Relaxed structures: Tl3Ga3S3Te2Se

In Tl3Ga3S3Te2Se, every Tl atom was replaced by K, Au or Hg. Each began in the structure of Tl3Ga3S3Te2Se, and the atoms and the lattice relaxed within its symmetry.

Tl3Ga3S3Te2Se (P31m), relaxed in HSE06+D3(BJ) (our DFT code):
{"group": "P31m", "cell": {"a": 6.744, "c": 8.027}, "sites": [["Ga", "3c", 0, 0.6665, 0.6793], ["S", "3c", 0, 0.3327, 0.5686], ["Se", "1a", 0, 0, 0.1803], ["Te", "2b", "1/3", "2/3", 0.2078], ["Tl", "3c", 0, 0.6708, 0.0022]]}

K3Ga3S3Te2Se (P31m), unstable to distortion according to a learned potential, relaxed in rVV10 (our DFT code):
{"group": "P31m", "cell": {"a": 6.425, "c": 9.931}, "sites": [["Ga", "3c", 0, 0.6655, 0.6576], ["K", "3c", 0, 0.6646, 0.9938], ["S", "3c", 0, 0.3332, 0.543], ["Se", "1a", 0, 0, 0.2278], ["Te", "2b", "1/3", "2/3", 0.2676]]}

K3Ga3S3Te2Se (P31m), unstable to distortion according to a learned potential, relaxed in HSE06+D3(BJ) (our DFT code):
{"group": "P31m", "cell": {"a": 6.023, "c": 10.154}, "sites": [["Ga", "3c", 0, 0.6593, 0.6619], ["K", "3c", 0, 0.6705, 0.9897], ["S", "3c", 0, 0.3275, 0.5478], ["Se", "1a", 0, 0, 0.2339], ["Te", "2b", "1/3", "2/3", 0.257]]}

Au3Ga3S3Te2Se (P31m), relaxed in rVV10 (our DFT code):
{"group": "P31m", "cell": {"a": 6.601, "c": 7.93}, "sites": [["Au", "3c", 0, 0.7554, 0.0047], ["Ga", "3c", 0, 0.6695, 0.6981], ["S", "3c", 0, 0.3425, 0.5676], ["Se", "1a", 0, 0, 0.268], ["Te", "2b", "1/3", "2/3", 0.1335]]}

Au3Ga3S3Te2Se (P31m), relaxed in HSE06+D3(BJ) (our DFT code):
{"group": "P31m", "cell": {"a": 6.432, "c": 7.636}, "sites": [["Au", "3c", 0, 0.7573, 0.0082], ["Ga", "3c", 0, 0.6706, 0.6979], ["S", "3c", 0, 0.3438, 0.5682], ["Se", "1a", 0, 0, 0.273], ["Te", "2b", "1/3", "2/3", 0.1249]]}

Hg3Ga3S3Te2Se (P31m), unstable to distortion according to a learned potential, relaxed in rVV10 (our DFT code):
{"group": "P31m", "cell": {"a": 6.278, "c": 9.23}, "sites": [["Ga", "3c", 0, 0.6653, 0.6951], ["Hg", "3c", 0, 0.6713, 0.9718], ["S", "3c", 0, 0.3323, 0.5757], ["Se", "1a", 0, 0, 0.1844], ["Te", "2b", "1/3", "2/3", 0.217]]}

Hg3Ga3S3Te2Se (P31m), unstable to distortion according to a learned potential, relaxed in HSE06+D3(BJ) (our DFT code):
{"group": "P31m", "cell": {"a": 6.07, "c": 8.975}, "sites": [["Ga", "3c", 0, 0.6652, 0.6957], ["Hg", "3c", 0, 0.6723, 0.9732], ["S", "3c", 0, 0.3323, 0.5733], ["Se", "1a", 0, 0, 0.1861], ["Te", "2b", "1/3", "2/3", 0.2167]]}

Hg3Ga3S3Te2Se (P31m), unstable to distortion according to a learned potential, relaxed in LDA (CP2K):
{"group": "P31m", "cell": {"a": 6.075, "c": 9.061}, "sites": [["Ga", "3c", 0, 0.6652, 0.6979], ["Hg", "3c", 0, 0.6721, 0.9718], ["S", "3c", 0, 0.3324, 0.5764], ["Se", "1a", 0, 0, 0.1806], ["Te", "2b", "1/3", "2/3", 0.2137]]}

K3Ga3S3Te2Se (P31m), held on the lattice of Tl3Ga3S3Te2Se, relaxed in r2SCAN+D3(BJ) (our DFT code):
{"group": "P31m", "cell": {"a": 6.815, "c": 8.298}, "sites": [["Ga", "3c", 0, 0.7027, 0.502], ["K", "3c", 0, 0.6657, 0.9512], ["S", "3c", 0, 0.3135, 0.6737], ["Se", "1a", 0, 0, 0.3164], ["Te", "2b", "1/3", "2/3", 0.3246]]}

K3Ga3S3Te2Se (P31m), held on the lattice of Tl3Ga3S3Te2Se, relaxed in rVV10 (our DFT code):
{"group": "P31m", "cell": {"a": 7.041, "c": 8.088}, "sites": [["Ga", "3c", 0, 0.7093, 0.5001], ["K", "3c", 0, 0.6666, 0.957], ["S", "3c", 0, 0.3078, 0.6783], ["Se", "1a", 0, 0, 0.2999], ["Te", "2b", "1/3", "2/3", 0.32]]}

K3Ga3S3Te2Se (P31m), held on the lattice of Tl3Ga3S3Te2Se, relaxed in HSE06+D3(BJ) (our DFT code):
{"group": "P31m", "cell": {"a": 6.749, "c": 8.013}, "sites": [["Ga", "3c", 0, 0.7008, 0.5008], ["K", "3c", 0, 0.6679, 0.9596], ["S", "3c", 0, 0.3156, 0.6734], ["Se", "1a", 0, 0, 0.3082], ["Te", "2b", "1/3", "2/3", 0.3184]]}
